Crystal record: Ca3TbNiO6 (R-3c)

The starting structure is that of EuSr3RhO6 (R-3c), with Eu replaced by Tb, Rh replaced by Ni, and Sr replaced by Ca.

VASP relaxed the atoms and the lattice in PBE+U, with PBE PAW potentials (O, Ca_pv, Ni_pv, Tb_3), a 520 eV cutoff, Gaussian smearing of 0.05 eV, U = 6.2 eV on Ni d and 4×4×4 k-points along the computed cell's own vectors. r2SCAN was run once at that geometry, with no U, from the same starting spins. The spins are collinear and spin–orbit coupling is left out, so no moment has an orbital part. An atom's moment is the part within a sphere round it, so the atoms' moments needn't add up to the cell's. In a test, such moments on V to Ni lay typically 0.2 to 0.4 μB from measured ordered moments. In a test, a search of spin orders like the one below ended with antiparallel spins for three in four known antiferromagnets, and with parallel ones for seven in eight ferromagnets.

Computing times, on virtual CPUs of a shared Intel Xeon server
Method | k-points | Work | Runs | Total CPU time
PBE+U (VASP) | 4×4×4 | 1 cell of 22 atoms, relaxed | 8 | 6.7 h
r2SCAN (VASP) | 4×4×4 | 1 cell of 22 atoms, fixed geometry | 1 | 39 min
A total includes any relaxation, mostly from another method's geometry, and further runs for band edges, spin states, other properties or references, whose cells and meshes can differ.

The 4f electrons of Tb are frozen in the core, as in Tb³⁺, so no computed moment includes theirs. By Hund's rules the free ion has 9 μB, from spin and orbit together, and a crystal's field can lower that. In a metal, r2SCAN tends to overstate moments. The PBE+U formation energy is against the pure elements, each relaxed by the same method but with no U on Ni. It includes the fitted corrections of Wang et al. (2021) that the Materials Project uses: −0.687 eV for each O and −2.541 eV for each Ni. In a test on known compounds, such values lay typically 0.05 eV per atom from measured enthalpies, and over 0.18 in one case of ten. It doesn't show whether the crystal is stable against other compounds.

Property | Method and value
Net spin moment of the 22-atom cell, without the 4f electrons of Tb | PBE+U gives 2.00 μB, r2SCAN gives 2.00 μB
Formation energy | PBE+U gives −2.881 eV/atom
Volume | PBE+U gives 12.76 Å³ per atom

In PBE+U the state given has parallel spins, and no gap or one of under 0.1 eV. Its spins started with sizes of 3 μB on Ni. The crystal was first relaxed from a start with parallel spins, and one other pattern of signs was then tried at that geometry. The first state is the one given. The other had antiparallel spins that cancel, and lay 16 meV per atom of Ni above it. An order that wasn't tried may lie lower. The relaxation kept the symmetry of the atoms and their starting spins. Any distortions of under 0.02 Å were then averaged out.

The crystal is trigonal, R-3c (No. 167, hexagonal axes), with a = 9.360 Å, c = 11.098 Å. These and the sites are of the conventional cell, and the computed one has 22 atoms.

Element | Site | Position | Spin moment in PBE+U, without the 4f electrons of Tb (μB) | Spin moment in r2SCAN, without the 4f electrons of Tb (μB)
O | 36f | 0.1894, 0.1586, 0.1085 | −0.07 | 0.00
Ca | 18e | 0, 0.6294, 1/4 | 0.01 | 0.01
Ni | 6b | 0, 0, 0 | 1.46 | 1.00
Tb | 6a | 0, 0, 1/4 | 0.01 | 0.00